Computed properties of Au6Sn3Bi (Cmc21)

The starting structure is a calculated one from the Alexandria database (agm006057323).

How was it computed?
Our DFT code relaxed the cell in PBEsol, with our DFT code's soft PAW datasets, plane waves to 420 eV, Gaussian smearing of 0.1 eV. That geometry also served for the hybrid HSE06 (our DFT code). A copy was also relaxed with the machine-learned potential PET-MAD-S 1.6 and r2SCAN (our DFT code).

Computing times, on virtual CPUs of a shared AMD EPYC server
Method | k-points | One run
PBEsol (our DFT code) | 4×4×3 | 2.1 min on 1 CPU
HLE17 (VASP) | 4×4×3 | not given
r2SCAN (our DFT code) | 4×4×3 | 65 s on 2 CPUs
HSE06 (our DFT code) | 4×4×3 | 2.5 min on 8 CPUs
HISS (our DFT code) | 4×4×3 | 2.7 min on 8 CPUs
PET-MAD-S 1.6 | n/a | under 1 s on 1 CPU
One run is the wall time to compute the 20-atom cell from scratch, at fixed geometry with those k-points, plus any analysis of its bands, orbitals and charges, which differs between methods.

HSE06 tends to make a metal's bands too wide and its moments too large, so a GGA is often nearer to measurement. The density of states is a broadened average over interpolated bands, and can be 20% or more from the value at the Fermi level itself.

What does the calculation predict?
Method | Formation energy (eV/atom) | Volume per atom (Å³) | Density of states within 0.4 eV of E_F (states/eV per atom) | Highest phonon at Γ (cm⁻¹)
PBEsol | −0.056 | 22.26 | 0.35 | 161
HSE06 | n/a | n/a | 0.29 | n/a
PET-MAD-S 1.6 | 0.015 | 22.81 | n/a | 154
r2SCAN | −0.007 | 22.96 | 0.33 | 153

It has no band gap in PBEsol. It has none in HSE06 or HISS either.

What is known of its stability?
At 0 K, PBEsol finds a vibration that is very soft or unstable.

Where are the atoms?
data_Au6Sn3Bi
_symmetry_space_group_name_H-M 'Cmc21'
_symmetry_Int_Tables_number 36
_cell_length_a 9.252
_cell_length_b 10.753
_cell_length_c 8.951
_cell_angle_alpha 90
_cell_angle_beta 90
_cell_angle_gamma 90
loop_
_atom_site_label
_atom_site_fract_x
_atom_site_fract_y
_atom_site_fract_z
Sn1 0 0.577 0.0716
Sn2 0.3052 0.394 0.1467
Au1 0 0.0482 0.9977
Au2 0 0.7463 0.3036
Au3 0.3195 0.0463 0.3599
Au4 0.236 0.298 0.4438
Bi1 0 0.1591 0.2876